Orthorhombic Ta3Si5 from first principles

This crystal was modelled from Ta3Ge5 (Pmmm; itself made from Ti3Al5 by substitution) by replacing Ge by Si.

How was it computed?
VASP relaxed the cell in PBE, with PBE PAW potentials (Si, Ta_pv), a 500 eV cutoff, Gaussian smearing of 0.1 eV. A copy was also relaxed with the machine-learned potential PET-OMat-S.

Computing times, on virtual CPUs of a shared server
Method | k-points | One run
PBE (VASP) | 10×10×4 | 4.4 min on 1 CPU
PET-OMat-S | n/a | under 1 s on 1 CPU
One run is the wall time to compute the 8-atom cell from scratch, at fixed geometry with those k-points, plus any analysis of its bands, orbitals and charges, which differs between methods.

A machine-learned potential finds that this structure, once disturbed, distorts and gains at least 58 meV per atom. The density of states is a broadened average over interpolated bands, and can be 20% or more from the value at the Fermi level itself.

Where are the atoms?
The crystal is orthorhombic (Pmmm). Its primitive cell in POSCAR format:
Ta3Si5
1.0
3.5355 0 0
0 3.5563 0
0 0 9.8411
Si Ta
5 3
Direct
0 0 0
0 0 0.5
0.5 0.5 0.5
0.5 0 0.206
0.5 0 0.794
0 0.5 0.2836
0 0.5 0.7164
0.5 0.5 0

What does the calculation predict?
Property | Method and value
Formation energy (eV/atom) | PBE gives −0.230, PET-OMat-S gives −0.210
Volume per atom (Å³) | PBE gives 15.47, PET-OMat-S gives 15.47
Bulk modulus (GPa) | PET-OMat-S gives 165
Density of states at E_F (states/eV per atom) | PBE gives 0.37

It has no band gap in PBE, and the states at the Fermi level are mainly Ta d.

What is known of its stability?
At 0 K, PET-OMat-S finds it unstable, with imaginary vibration at the zone centre (down to 87i cm⁻¹).